Crystal record: Lu4MgHgS8 (F-43m)

This crystal was modelled from Lu2CdS4 (Fd-3m) by replacing Cd by Hg, then replacing 50% of the Hg by Mg in an ordered pattern.

How was it computed?
Structure relaxed by PBEsol in the program VASP. Also run on that structure: the hybrid HSEsol (VASP) and mBJ (VASP). Relaxed separately: the machine-learned potential SevenNet-l3i5.

Computing times, on virtual CPUs of a shared server
Method | k-points | One run
PBEsol (VASP) | 4×4×4 | 2.8 min on 1 CPU
mBJ (VASP) | 4×4×4 | 13 min on 1 CPU
HSEsol (VASP) | 2×2×2 | 6.6 min on 2 CPUs
SevenNet-l3i5 | n/a | 1.1 s on 1 CPU
One run is the wall time to compute the 14-atom cell from scratch, at fixed geometry with those k-points, plus any analysis of its bands, orbitals and charges, which differs between methods.

Spin-orbit coupling is left out of the properties listed below, though the crystal holds Hg. The formation energy's elemental references include the S8 molecule.

Where are the atoms?
Cubic, F-43m (No. 216), with a = 10.921 Å
S 16e (0.1311, 0.1311, 0.1311), 16e (0.1161, 0.1161, 0.6161)
Mg 4a (0, 0, 0)
Hg 4d (1/4, 1/4, 3/4)
Lu 16e (0.1258, 0.1258, 0.3742)

Lu has 6 S at 2.65 to 2.66 Å; Mg has 4 S at 2.48 Å; Hg has 4 S at 2.53 Å.

What does the calculation predict?
Property | Method and value
Band gap (eV) | PBEsol gives 0.80, HSEsol gives 1.75, mBJ gives 2.08
Formation energy (eV/atom) | PBEsol gives −1.743, SevenNet-l3i5 gives −1.710
Volume per atom (Å³) | PBEsol gives 23.26, SevenNet-l3i5 gives 24.24
Bulk modulus (GPa) | SevenNet-l3i5 gives 65
Harmonic-mean electron mass (m_e) | PBEsol gives 0.184, mBJ gives 0.288
Harmonic-mean hole mass (m_e) | PBEsol gives 0.43, mBJ gives 0.66

In PBEsol the gap is direct; the valence edge is mainly S p; the conduction edge is mainly Lu d and Hg s. In ABINIT, PBEsol gives a band gap of 0.62 eV.

What is known of its stability?
At 0 K, SevenNet-l3i5 finds no imaginary vibration at the zone centre.